Computed properties of Rb2Cd2AsBi (P4mm)

The starting structure is a calculated one from the Open Quantum Materials Database.

How was it computed?
r2SCAN: meta-GGA DFT (VASP), gave the structure
HSE06: hybrid DFT (VASP), at the r2SCAN geometry
PBEsol: plane-wave DFT (VASP), relaxed for itself

Computing times, on virtual CPUs of a shared Intel Xeon server
Method | k-points | One run
r2SCAN (VASP) | 9×9×5 | not given
r2SCAN (GPAW) | 9×9×5 | 2.8 min on 8 CPUs
PBEsol (VASP) | 9×9×5 | not given
LAK (VASP) | 9×9×5 | not given
MVS (VASP) | 9×9×5 | not given
HSE06 (VASP) | 5×5×3 | not given
TPSSh (VASP) | 3×3×2 | not given
One run is the wall time to compute the 6-atom cell from scratch, at fixed geometry with those k-points, plus any analysis of its bands, orbitals and charges, which differs between methods. Semilocal runs correct the energies, forces and stresses of TPSSh (VASP) for a coarse k-mesh, and a single run's time leaves them out.

Spin-orbit coupling is left out of the properties listed below, though the crystal holds Bi.

What does the calculation predict?
Property | Method and value
Band gap (eV) | r2SCAN gives 0.14, HSE06 gives 0.34, PBEsol gives 0.00
Formation energy (eV/atom) | r2SCAN gives −0.463, PBEsol gives −0.339
Volume per atom (Å³) | r2SCAN gives 32.91, PBEsol gives 31.83
Bulk modulus (GPa) | r2SCAN gives 23, PBEsol gives 22
Shear modulus (GPa) | r2SCAN gives 12, PBEsol gives 12
Debye temperature from elasticity (K) | r2SCAN gives 152, PBEsol gives 151

The r2SCAN gap is so narrow that the bands may be crossed or inverted. MVS in the program VASP disagrees on the band gap, giving 0.82 eV.

What is known of its stability?
At 0 K, PBEsol finds no imaginary vibration at the zone centre.

Where are the atoms?
The crystal is tetragonal (P4mm). Its primitive cell in POSCAR format:
Rb2Cd2AsBi
1.0
4.8119 0 0
0 4.8119 0
0 0 8.5286
As Rb Cd Bi
1 2 2 1
Direct
0.5 0.5 0.8558
0 0 0.9978
0.5 0.5 0.3052
0.5 0 0.6721
0 0.5 0.6721
0 0 0.4593